Relaxed structures: Ru2Ni2Cu3

Films of Ru2Ni2Cu3 with (11-20) faces were cut to different thicknesses. Each has the bulk's composition, and bare surfaces. The in-plane lattice was held at the bulk's, and all atoms relaxed.

The (11-20) surface of Ru2Ni2Cu3 (R3m), 3.9 Å film, spin-polarized, relaxed in PBEsol:
21
Lattice="14.5347 0 0 -0.4543 4.4275 0 0 0 15.5697" pbc="T T F"
Ru 10.324 0.314 6.6
Ru 1.969 0.955 6.631
Ni 8.177 1.559 6.635
Cu 14.231 2.18 6.573
Cu 6.013 2.855 6.583
Ni 12.029 3.47 6.624
Cu 3.794 4.171 6.577
Cu 6.216 0.631 7.785
Ni 12.303 1.25 7.785
Cu 4.077 1.982 7.785
Ru 10.12 2.531 7.785
Ru 1.759 3.163 7.785
Ni 7.903 3.782 7.785
Cu 13.966 4.357 7.785
Ru 1.969 0.955 8.939
Ni 8.177 1.559 8.934
Ni 12.029 3.47 8.945
Ru 10.324 0.314 8.97
Cu 14.231 2.18 8.997
Cu 6.013 2.855 8.987
Cu 3.794 4.171 8.993

The (11-20) surface of Ru2Ni2Cu3 (R3m), 3.9 Å film, spin-polarized, relaxed in r2SCAN (doubtful):
21
Lattice="14.587 -0.0005 0 -0.4561 4.4449 0 0 0 15.5697" pbc="T T F"
Ru 10.368 0.302 6.557
Ru 2.032 0.968 6.619
Ni 8.138 1.58 6.642
Cu 14.282 2.165 6.568
Cu 6.018 2.903 6.576
Ni 12.129 3.457 6.642
Cu 3.818 4.166 6.576
Cu 6.197 0.652 7.785
Ni 12.365 1.222 7.785
Cu 4.102 1.999 7.785
Ru 10.127 2.528 7.785
Ru 1.705 3.182 7.785
Ni 7.913 3.837 7.785
Cu 14.047 4.387 7.785
Ni 8.138 1.58 8.928
Ni 12.129 3.457 8.928
Ru 10.368 0.302 9.013
Ru 2.032 0.968 8.95
Cu 14.282 2.165 9.002
Cu 6.018 2.903 8.994
Cu 3.818 4.166 8.994

The (11-20) surface of Ru2Ni2Cu3 (R3m), 5.1 Å film, relaxed in PBEsol:
28
Lattice="14.5347 0 0 -0.4543 4.4275 0 0 0 16.8545" pbc="T T F"
Ru 10.34 0.311 6.63
Ru 1.961 0.972 6.626
Ni 8.169 1.573 6.646
Cu 14.22 2.194 6.604
Cu 6.012 2.859 6.635
Cu 3.798 4.151 6.614
Ni 12.031 3.453 6.653
Cu 6.221 0.639 7.747
Cu 4.058 1.945 7.726
Ru 10.097 2.514 7.706
Ru 1.763 3.152 7.72
Cu 13.986 4.385 7.74
Ni 12.301 1.266 7.757
Ni 7.914 3.79 7.76
Ru 10.324 0.301 9.148
Ru 1.99 0.939 9.135
Ni 8.141 1.577 9.095
Cu 14.214 2.171 9.114
Cu 5.994 2.853 9.108
Ni 12.074 3.48 9.097
Cu 3.831 4.159 9.129
Cu 6.239 0.646 10.22
Ni 12.258 1.239 10.201
Cu 4.025 1.938 10.24
Ru 10.113 2.525 10.225
Ru 1.734 3.186 10.229
Ni 7.942 3.787 10.209
Cu 13.993 4.408 10.251

The (11-20) surface of Ru2Ni2Cu3 (R3m), 5.1 Å film, relaxed in r2SCAN:
28
Lattice="14.587 -0.0005 0 -0.4561 4.4449 0 0 0 16.8545" pbc="T T F"
Ru 10.379 0.314 6.625
Ru 1.964 0.979 6.625
Ni 8.2 1.58 6.637
Cu 14.26 2.192 6.599
Cu 6.04 2.877 6.631
Ni 12.066 3.459 6.644
Cu 3.818 4.179 6.612
Cu 6.25 0.647 7.744
Cu 4.08 1.96 7.721
Ru 10.129 2.521 7.695
Ru 1.772 3.16 7.702
Cu 14.029 4.391 7.735
Ni 12.343 1.267 7.759
Ni 7.944 3.807 7.757
Ni 8.173 1.585 9.097
Cu 14.257 2.168 9.119
Cu 6.022 2.87 9.111
Ni 12.115 3.49 9.096
Cu 3.852 4.182 9.133
Ru 10.357 0.298 9.16
Ru 2 0.938 9.152
Cu 6.268 0.654 10.224
Ni 12.294 1.236 10.211
Cu 4.047 1.956 10.242
Ru 10.151 2.537 10.229
Ru 1.736 3.201 10.229
Ni 7.972 3.803 10.217
Cu 14.032 4.415 10.255

The (11-20) surface of Ru2Ni2Cu3 (R3m), 6.4 Å film, spin-polarized, relaxed in PBEsol:
35
Lattice="14.5347 0 0 -0.4543 4.4275 0 0 0 18.1393" pbc="T T F"
Ru 10.338 0.311 6.604
Ru 1.979 0.955 6.628
Cu 14.203 2.166 6.596
Cu 6.013 2.857 6.632
Cu 3.828 4.167 6.592
Ni 8.138 1.568 6.68
Ni 12.066 3.463 6.678
Ru 10.103 2.521 7.689
Ru 1.754 3.167 7.654
Cu 6.208 0.631 7.788
Ni 12.293 1.253 7.791
Cu 4.058 1.952 7.76
Ni 7.912 3.799 7.787
Cu 13.994 4.391 7.774
Ru 10.316 0.301 9.07
Ru 1.982 0.965 9.07
Ni 8.14 1.571 9.07
Cu 14.234 2.21 9.07
Cu 5.993 2.854 9.07
Ni 12.059 3.474 9.07
Cu 3.788 4.132 9.07
Ni 12.293 1.253 10.349
Cu 6.208 0.631 10.351
Cu 4.058 1.952 10.38
Ru 10.103 2.521 10.45
Ni 7.912 3.799 10.352
Cu 13.994 4.391 10.365
Ru 1.754 3.167 10.486
Ru 10.338 0.311 11.535
Ru 1.979 0.955 11.511
Ni 8.138 1.568 11.459
Cu 14.203 2.166 11.543
Cu 6.013 2.857 11.507
Ni 12.066 3.463 11.461
Cu 3.828 4.167 11.548

The (11-20) surface of Ru2Ni2Cu3 (R3m), 6.4 Å film, spin-polarized, relaxed in r2SCAN (doubtful):
35
Lattice="14.587 -0.0005 0 -0.4561 4.4449 0 0 0 18.1393" pbc="T T F"
Ru 10.374 0.316 6.543
Ru 1.989 0.958 6.597
Cu 14.255 2.191 6.584
Cu 6.026 2.864 6.624
Cu 3.843 4.17 6.582
Ni 8.154 1.559 6.698
Ni 12.119 3.497 6.7
Ru 1.761 3.175 7.635
Cu 4.072 1.947 7.744
Ru 10.132 2.537 7.707
Cu 6.211 0.623 7.788
Ni 12.353 1.261 7.773
Ni 7.929 3.813 7.771
Cu 14.062 4.421 7.768
Ru 10.369 0.313 9.07
Ru 2.001 0.97 9.07
Ni 8.144 1.578 9.07
Cu 14.294 2.222 9.07
Cu 6.001 2.855 9.07
Ni 12.134 3.487 9.07
Cu 3.801 4.131 9.07
Cu 6.211 0.623 10.352
Ni 12.353 1.261 10.366
Cu 4.072 1.947 10.396
Ru 10.132 2.537 10.432
Ni 7.929 3.813 10.369
Cu 14.062 4.421 10.371
Ru 1.761 3.175 10.504
Ni 8.154 1.559 11.441
Ni 12.119 3.497 11.439
Ru 1.989 0.958 11.542
Cu 6.026 2.864 11.515
Ru 10.374 0.316 11.596
Cu 14.255 2.191 11.555
Cu 3.843 4.17 11.558
